Relaxed structures: SrPdNiZn

Films of SrPdNiZn with (11-20) faces were cut to different thicknesses. Each has the bulk's composition, and bare surfaces. The in-plane lattice was held at the bulk's, and all atoms relaxed.

The (11-20) surface of SrPdNiZn (R3m), 4.3 Å film, relaxed in r2SCAN:
8
Lattice="7.1798 -0.0313 0 -2.0383 5.3872 0 0 0 15.1315" pbc="T T F"
Zn -1.017 2.769 6.434
Pd 4.671 0.592 6.49
Sr 2.545 2.679 6.517
Ni 0.487 4.694 6.681
Ni 5.096 1.985 8.45
Sr 7.154 -0.03 8.615
Pd 0.062 3.301 8.641
Zn 3.593 0.06 8.698

The (11-20) surface of SrPdNiZn (R3m), 4.3 Å film, relaxed in PBEsol:
8
Lattice="7.1082 0 0 -1.9948 5.3267 0 0 0 15.1315" pbc="T T F"
Zn -0.999 2.736 6.427
Pd 4.64 0.597 6.501
Sr 2.529 2.662 6.55
Ni 0.496 4.665 6.679
Ni 5.047 2.001 8.453
Pd 0.089 3.26 8.63
Sr 5.086 5.325 8.582
Zn 3.553 0.073 8.705

The (11-20) surface of SrPdNiZn (R3m), 6.4 Å film, relaxed in r2SCAN:
12
Lattice="7.1798 -0.0313 0 -2.0383 5.3872 0 0 0 17.263" pbc="T T F"
Sr 2.551 2.686 6.394
Pd 4.673 0.645 6.508
Zn 6.123 2.738 6.543
Ni 0.488 4.665 6.606
Zn 3.521 0.081 8.632
Ni 5.033 2.027 8.632
Pd 0.249 3.206 8.632
Sr 5.126 5.326 8.632
Zn 6.123 2.738 10.72
Ni 0.488 4.665 10.657
Pd 4.673 0.645 10.755
Sr 2.551 2.686 10.869

The (11-20) surface of SrPdNiZn (R3m), 6.4 Å film, relaxed in PBEsol:
12
Lattice="7.1082 0 0 -1.9948 5.3267 0 0 0 17.263" pbc="T T F"
Sr 2.539 2.672 6.436
Pd 4.642 0.647 6.518
Zn 6.074 2.736 6.539
Ni 0.495 4.636 6.611
Zn 3.486 0.093 8.632
Ni 4.986 2.037 8.632
Pd 0.259 3.172 8.632
Sr 5.095 5.296 8.632
Pd 4.642 0.647 10.745
Zn 6.074 2.736 10.724
Ni 0.495 4.636 10.652
Sr 2.539 2.672 10.827

The (11-20) surface of SrPdNiZn (R3m), 8.5 Å film, relaxed in r2SCAN:
16
Lattice="7.1798 -0.0313 0 -2.0383 5.3872 0 0 0 19.3945" pbc="T T F"
Sr 2.542 2.698 6.409
Pd 4.654 0.65 6.514
Zn -1.047 2.769 6.528
Ni 0.478 4.681 6.614
Sr 5.137 5.33 8.538
Ni 5.064 1.998 8.609
Pd 0.206 3.248 8.649
Zn 3.519 0.063 8.66
Pd 4.815 0.538 10.745
Zn 6.09 2.741 10.734
Ni 0.455 4.707 10.786
Sr 2.567 2.652 10.857
Ni 5.087 1.972 12.781
Zn 3.562 0.06 12.866
Pd 0.045 3.359 12.881
Sr 7.151 -0.011 12.986

The (11-20) surface of SrPdNiZn (R3m), 8.5 Å film, relaxed in PBEsol:
16
Lattice="7.1082 0 0 -1.9948 5.3267 0 0 0 19.3945" pbc="T T F"
Pd 4.623 0.651 6.529
Sr 2.53 2.685 6.459
Zn 6.082 2.735 6.533
Ni 0.483 4.653 6.624
Sr 5.108 5.301 8.549
Ni 5.015 2.007 8.616
Zn 3.484 0.077 8.666
Pd 0.223 3.211 8.65
Pd 4.775 0.547 10.744
Zn 6.04 2.741 10.728
Sr 2.551 2.638 10.845
Ni 0.464 4.67 10.778
Ni 5.035 1.99 12.77
Sr 7.082 0.022 12.936
Zn 3.525 0.071 12.862
Pd 0.071 3.314 12.865
